Relaxed structures: LaZn3In

In LaZn3In, one Zn atom in 18 (4-fold site) was replaced by Mg, Ga or Cd. All runs used one cell of 30 atoms, in which the atoms and the lattice relaxed.

LaZn3In (C2/m), relaxed in PBEsol:
{"group": "C2/m", "cell": {"a": 6.17, "b": 10.736, "c": 6.153, "beta": 90.14}, "sites": [["In", "4h", 0, 0.25, 0.5], ["La", "4i", 0.2496, 0, 0.2523], ["Zn", "4g", 0, 0.2497, 0], ["Zn", "8j", 0.2497, 0.3869, 0.2251]]}

LaZn3In (C2/m), relaxed in r2SCAN:
{"group": "C2/m", "cell": {"a": 6.235, "b": 10.825, "c": 6.223, "beta": 90.07}, "sites": [["In", "4h", 0, 0.2499, 0.5], ["La", "4i", 0.2498, 0, 0.251], ["Zn", "4g", 0, 0.2501, 0], ["Zn", "8j", 0.25, 0.3864, 0.2253]]}

LaZn3In (C2/m), relaxed in HSE06:
{"group": "C2/m", "cell": {"a": 6.269, "b": 10.955, "c": 6.257, "beta": 90.08}, "sites": [["In", "4h", 0, 0.2499, 0.5], ["La", "4i", 0.2496, 0, 0.2531], ["Zn", "4g", 0, 0.25, 0], ["Zn", "8j", 0.2499, 0.387, 0.2266]]}

Mg substituting for Zn (4-fold site) in LaZn3In (C2/m), 1 in 18, relaxed in PBEsol:
30
Lattice="6.1911 0 -6.1674 -3.0911 -5.4083 -6.1629 -3.0911 5.4083 -6.1629" pbc="T T T"
In -1.54 0.016 -15.41
In 1.537 0.006 -15.445
Zn -0.011 1.486 -13.718
Mg -4.635 0.003 -12.327
Zn -1.592 0.001 -12.338
Zn 1.504 0 -12.347
Zn -0.013 -1.481 -10.953
Zn 0.023 -3.922 -10.939
Zn 3.089 1.426 -10.95
Zn -3.024 1.567 -10.881
Zn 3.036 3.841 -10.881
La 3.087 -2.63 -10.764
La 0.007 2.693 -10.773
In -1.55 -0.008 -9.27
In 1.552 -0.015 -9.247
In 4.653 -0.008 -9.225
La 0.016 -2.63 -7.731
La -3.101 2.638 -7.723
La 3.096 2.693 -7.721
Zn -3.155 -3.842 -7.609
Zn -3.103 -1.428 -7.556
Zn 0.067 3.841 -7.613
Zn 3.116 -1.481 -7.542
Zn 0.014 1.426 -7.545
Zn -1.544 -0.003 -6.164
Zn 4.695 0.001 -6.157
Zn 1.599 0 -6.148
Zn 0.015 -1.428 -4.772
La 0.013 2.638 -4.604
In 1.566 0.006 -3.05

Mg substituting for Zn (4-fold site) in LaZn3In (C2/m), 1 in 18, relaxed in r2SCAN:
30
Lattice="6.2585 0 -6.2392 -3.1223 -5.4504 -6.2321 -3.1223 5.4504 -6.2321" pbc="T T T"
In -1.552 0.01 -15.585
Zn -0.006 1.487 -13.876
Mg -4.681 0.006 -12.465
Zn -1.613 0.001 -12.477
Zn 1.524 -0.001 -12.486
Zn 0.025 -3.963 -11.062
Zn -0.01 -1.488 -11.076
Zn 3.122 1.432 -11.072
Zn -3.054 1.577 -11.005
Zn 3.075 3.876 -11.009
La 3.122 -2.651 -10.895
La 0.01 2.715 -10.903
In -4.702 0.007 -9.388
In -1.565 -0.005 -9.377
In 1.57 -0.016 -9.353
In 4.706 -0.005 -9.329
La 0.019 -2.651 -7.81
La -3.132 2.658 -7.803
La 3.131 2.715 -7.802
Zn -3.186 -3.873 -7.694
Zn 0.066 3.876 -7.697
Zn 3.151 -1.488 -7.63
Zn -3.135 -1.431 -7.645
Zn 0.019 1.432 -7.634
Zn -1.559 -0.002 -6.233
Zn 1.617 -0.001 -6.22
Zn 4.754 0.001 -6.228
Zn 0.017 -1.431 -4.822
La 0.014 2.658 -4.664
In 1.584 0.007 -3.078

Mg substituting for Zn (4-fold site) in LaZn3In (C2/m), 1 in 18, relaxed in HSE06:
30
Lattice="6.2922 0 -6.2761 -3.1386 -5.5099 -6.2686 -3.1386 5.5099 -6.2686" pbc="T T T"
In -1.559 0.009 -15.676
Zn -0.002 1.511 -13.966
Zn -1.612 0.002 -12.551
Zn 1.537 -0.002 -12.559
Mg -4.705 0.005 -12.538
Zn 0.022 -3.999 -11.118
Zn -0.008 -1.509 -11.133
Zn 3.14 1.457 -11.129
Zn -3.075 1.59 -11.069
Zn 3.098 3.921 -11.071
La 0.01 2.745 -10.956
La 3.14 -2.685 -10.947
In -4.724 0.009 -9.439
In -1.572 -0.005 -9.429
In 1.579 -0.019 -9.408
In 4.73 -0.005 -9.387
La 0.018 -2.685 -7.868
La -3.145 2.693 -7.86
La 3.149 2.745 -7.86
Zn -3.197 -3.92 -7.739
Zn -3.149 -1.457 -7.696
Zn 3.167 -1.509 -7.683
Zn 0.019 1.457 -7.687
Zn 0.061 3.921 -7.745
Zn -1.567 -0.003 -6.27
Zn 1.621 -0.002 -6.257
Zn 4.771 0.002 -6.264
Zn 0.015 -1.457 -4.843
La 0.012 2.693 -4.679
In 1.59 0.009 -3.1

Ga substituting for Zn (4-fold site) in LaZn3In (C2/m), 1 in 18, relaxed in PBEsol:
30
Lattice="6.1701 0 -6.1635 -3.074 -5.3754 -6.1524 -3.074 5.3754 -6.1524" pbc="T T T"
In -1.522 0.022 -15.388
In 1.563 0.002 -15.36
Zn 0.021 1.478 -13.689
Ga -4.607 -0.006 -12.307
Zn -1.499 0.001 -12.307
Zn 1.565 -0.004 -12.304
Zn 0.008 -3.897 -10.935
Zn 0.018 -1.476 -10.923
Zn -3.052 1.471 -10.903
Zn 3.097 1.476 -10.923
Zn 3.075 3.905 -10.907
La -3.077 -2.675 -10.766
La 3.101 -2.7 -10.769
La 0.013 2.688 -10.76
In -1.526 -0.012 -9.227
In 1.552 0.001 -9.236
In 4.629 -0.012 -9.245
La 0.002 -2.7 -7.703
La -3.063 2.7 -7.695
La 3.091 2.688 -7.712
Zn -3.089 -3.905 -7.558
Zn 0.028 3.905 -7.565
Zn -3.067 -1.48 -7.532
Zn 3.085 -1.476 -7.549
Zn 0.007 1.476 -7.549
Zn -1.533 0.011 -6.154
Zn 1.539 -0.004 -6.168
Zn 4.602 0.001 -6.165
Zn 0 -1.48 -4.777
In 1.54 0.002 -3.112

Ga substituting for Zn (4-fold site) in LaZn3In (C2/m), 1 in 18, relaxed in r2SCAN:
30
Lattice="6.2341 0 -6.2288 -3.1091 -5.4185 -6.2207 -3.1091 5.4185 -6.2207" pbc="T T T"
In -1.544 0.021 -15.557
In 1.574 0.002 -15.528
Zn 0.015 1.486 -13.841
Ga -4.661 -0.005 -12.443
Zn -1.515 0 -12.442
Zn 1.577 -0.002 -12.438
Zn 0.006 -3.933 -11.053
Zn 0.015 -1.483 -11.041
Zn -3.09 1.477 -11.025
Zn 3.128 1.483 -11.04
Zn 3.106 3.941 -11.026
La -3.113 -2.697 -10.891
La 3.131 -2.722 -10.892
La 0.01 2.71 -10.885
In -1.546 -0.011 -9.329
In 1.565 0.001 -9.336
La -0.001 -2.722 -7.78
La -3.1 2.722 -7.774
La 3.12 2.71 -7.788
Zn -3.123 -3.942 -7.64
Zn -3.104 -1.487 -7.616
Zn 3.115 -1.483 -7.631
Zn 0.003 1.483 -7.633
Zn 0.024 3.941 -7.646
Zn -1.552 0.01 -6.222
Zn 1.553 -0.002 -6.235
Zn 4.646 0 -6.23
Zn 0 -1.487 -4.828
In -1.558 -0.011 -3.115
In 1.556 0.002 -3.145

Ga substituting for Zn (4-fold site) in LaZn3In (C2/m), 1 in 18, relaxed in HSE06:
30
Lattice="6.2659 0 -6.2639 -3.1228 -5.48 -6.2537 -3.1228 5.48 -6.2537" pbc="T T T"
In -1.548 0.024 -15.641
In 1.586 0 -15.615
Zn 0.02 1.505 -13.922
Ga -4.681 -0.005 -12.509
Zn -1.522 0 -12.507
Zn 1.59 -0.004 -12.503
Zn 0.007 -3.975 -11.107
Zn 0.018 -1.507 -11.092
Zn -3.105 1.498 -11.077
Zn 3.146 1.507 -11.09
Zn 3.124 3.984 -11.081
La 3.149 -2.756 -10.943
La -3.127 -2.725 -10.939
La 0.011 2.742 -10.932
In -1.551 -0.012 -9.38
In 1.575 0.002 -9.387
In 4.7 -0.012 -9.395
La 0 -2.756 -7.832
La 3.138 2.742 -7.843
La -3.112 2.755 -7.826
Zn -3.134 -3.982 -7.688
Zn -3.116 -1.509 -7.666
Zn 3.132 -1.507 -7.683
Zn 0.004 1.507 -7.685
Zn 0.026 3.984 -7.693
Zn -1.558 0.013 -6.255
Zn 1.559 -0.004 -6.272
Zn 4.672 0 -6.268
Zn 0 -1.509 -4.845
In 1.564 0 -3.159

Cd substituting for Zn (4-fold site) in LaZn3In (C2/m), 1 in 18, relaxed in PBEsol:
30
Lattice="6.1877 0 -6.1688 -3.0906 -5.4014 -6.1655 -3.0906 5.4014 -6.1655" pbc="T T T"
In -1.541 0.023 -15.416
In 1.539 0.004 -15.42
Zn -0.006 1.489 -13.721
Cd -4.635 -0.001 -12.332
Zn -1.557 -0.001 -12.341
Zn 1.52 0.002 -12.339
Zn -0.008 -1.479 -10.95
Zn 0.015 -3.912 -10.945
Zn 3.09 1.438 -10.948
Zn -3.028 1.544 -10.886
Zn 3.035 3.854 -10.885
La 3.09 -2.654 -10.777
La 0.005 2.693 -10.778
In -1.545 -0.01 -9.259
In 1.55 -0.013 -9.25
In 4.644 -0.01 -9.242
La 0.009 -2.654 -7.724
La -3.093 2.66 -7.719
La 3.094 2.693 -7.723
Zn -3.151 -3.858 -7.612
Zn 3.107 -1.479 -7.551
Zn -3.098 -1.444 -7.553
Zn 0.009 1.438 -7.553
Zn 0.064 3.854 -7.616
Zn -1.544 0 -6.166
Zn 1.579 0.002 -6.161
Zn 4.657 -0.001 -6.159
Zn 0.009 -1.444 -4.779
La 0.005 2.66 -4.613
In 1.561 0.004 -3.081

Cd substituting for Zn (4-fold site) in LaZn3In (C2/m), 1 in 18, relaxed in r2SCAN:
30
Lattice="6.2551 0 -6.2403 -3.123 -5.4448 -6.2357 -3.123 5.4448 -6.2357" pbc="T T T"
In -1.555 0.019 -15.592
In 1.557 0.004 -15.596
Zn -0.004 1.495 -13.88
Cd -4.683 0.001 -12.472
Zn -1.571 -0.002 -12.483
Zn 1.537 0.002 -12.482
Zn 0.017 -3.95 -11.069
Zn -0.006 -1.486 -11.074
Zn 3.123 1.445 -11.073
Zn -3.058 1.553 -11.009
Zn 3.07 3.889 -11.01
La 3.123 -2.674 -10.906
La 0.006 2.715 -10.909
In -1.56 -0.008 -9.365
In 1.568 -0.013 -9.357
In 4.696 -0.008 -9.348
La 0.012 -2.674 -7.807
La -3.126 2.681 -7.801
La 3.129 2.715 -7.804
Zn -3.185 -3.892 -7.7
Zn 0.065 3.889 -7.703
Zn 3.141 -1.486 -7.64
Zn -3.13 -1.45 -7.641
Zn 0.012 1.445 -7.64
Zn -1.56 -0.001 -6.236
Zn 1.598 0.002 -6.231
Zn 4.706 -0.002 -6.231
Zn 0.01 -1.45 -4.832
La 0.007 2.681 -4.672
In 1.578 0.004 -3.117

Cd substituting for Zn (4-fold site) in LaZn3In (C2/m), 1 in 18, relaxed in HSE06:
30
Lattice="6.2895 0 -6.2756 -3.1394 -5.5062 -6.2702 -3.1394 5.5062 -6.2702" pbc="T T T"
In -1.563 0.017 -15.679
In 1.568 0.006 -15.683
Zn -0.002 1.517 -13.965
Zn -1.579 -0.001 -12.552
Zn 1.55 0.002 -12.55
Cd -4.707 -0.001 -12.541
Zn 0.017 -3.989 -11.123
Zn -0.006 -1.508 -11.129
Zn 3.142 1.469 -11.125
Zn -3.081 1.57 -11.069
Zn 3.094 3.933 -11.068
La 3.142 -2.707 -10.956
La 0.006 2.747 -10.957
In -1.568 -0.008 -9.418
In 1.577 -0.015 -9.409
In 4.722 -0.008 -9.4
La 0.012 -2.707 -7.862
La -3.14 2.713 -7.856
La 3.147 2.747 -7.86
Zn 0.06 3.933 -7.75
Zn -3.195 -3.936 -7.744
Zn -3.145 -1.474 -7.692
Zn 3.159 -1.508 -7.689
Zn 0.012 1.469 -7.693
Zn -1.568 0 -6.271
Zn 1.604 0.002 -6.268
Zn 4.733 -0.001 -6.266
Zn 0.01 -1.474 -4.85
La 0.005 2.713 -4.687
In 1.586 0.006 -3.134
